Crystal record: MgZr4Cu (P4/mmm)

The starting structure is a calculated one from the Alexandria database (agm005907302).

Method
We optimised the atoms and lattice with plane-wave r2SCAN in our DFT code, keeping the symmetry. We then ran the hybrid HSE06 (our DFT code) on the result. For comparison we relaxed it with PBEsol (our DFT code) and r2SCAN+D3(BJ)+SOC (our DFT code).

Computing times, on virtual CPUs of a shared AMD EPYC server
Method | k-points | One run
r2SCAN (our DFT code) | 13×13×3 | 52 s on 1 CPU
r2SCAN (VASP) | 13×13×3 | not given
PBEsol (our DFT code) | 13×13×3 | 21 s on 1 CPU
TM (VASP) | 13×13×3 | not given
r2SCAN+D3(BJ)+SOC (our DFT code) | 13×13×3 | 61 s on 2 CPUs
HSE06 (our DFT code) | 12×12×3 | 73 s on 8 CPUs
HISS (our DFT code) | 12×12×3 | 68 s on 8 CPUs
One run is the wall time to compute the 6-atom cell from scratch, at fixed geometry with those k-points, plus any analysis of its bands, orbitals and charges, which differs between methods.

HSE06 tends to make a metal's bands too wide and its moments too large, so a GGA is often nearer to measurement. The density of states is a broadened average over interpolated bands, and can be 20% or more from the value at the Fermi level itself.

Structure
The crystal is tetragonal, P4/mmm (No. 123), with a = 3.169 Å, c = 12.713 Å. Its sites are Mg 1a (0, 0, 0); Cu 1d (1/2, 1/2, 1/2); Zr 2g (0, 0, 0.3632), 2h (1/2, 1/2, 0.1901).

Stability
At 0 K, PBEsol finds no imaginary vibration at the zone centre.

Properties
Property | Method and value
Formation energy (eV/atom) | r2SCAN gives −0.068, PBEsol gives −0.067, r2SCAN+D3(BJ)+SOC gives −0.063
Volume per atom (Å³) | r2SCAN gives 21.28, PBEsol gives 20.53, r2SCAN+D3(BJ)+SOC gives 20.83
Bulk modulus (GPa) | PBEsol gives 83
Density of states at E_F (states/eV per atom) | r2SCAN gives 0.72, HSE06 gives 0.58, PBEsol gives 0.74, r2SCAN+D3(BJ)+SOC gives 0.71
Shear modulus (GPa) | PBEsol gives 37
Debye temperature from elasticity (K) | PBEsol gives 301
Highest phonon at Γ (cm⁻¹) | PBEsol gives 226

It has no band gap in r2SCAN, and the states at the Fermi level are mainly Zr d. It has none in HSE06 or HISS either. The force field EAM disagrees on the highest TO phonon at Γ, giving 286 cm⁻¹.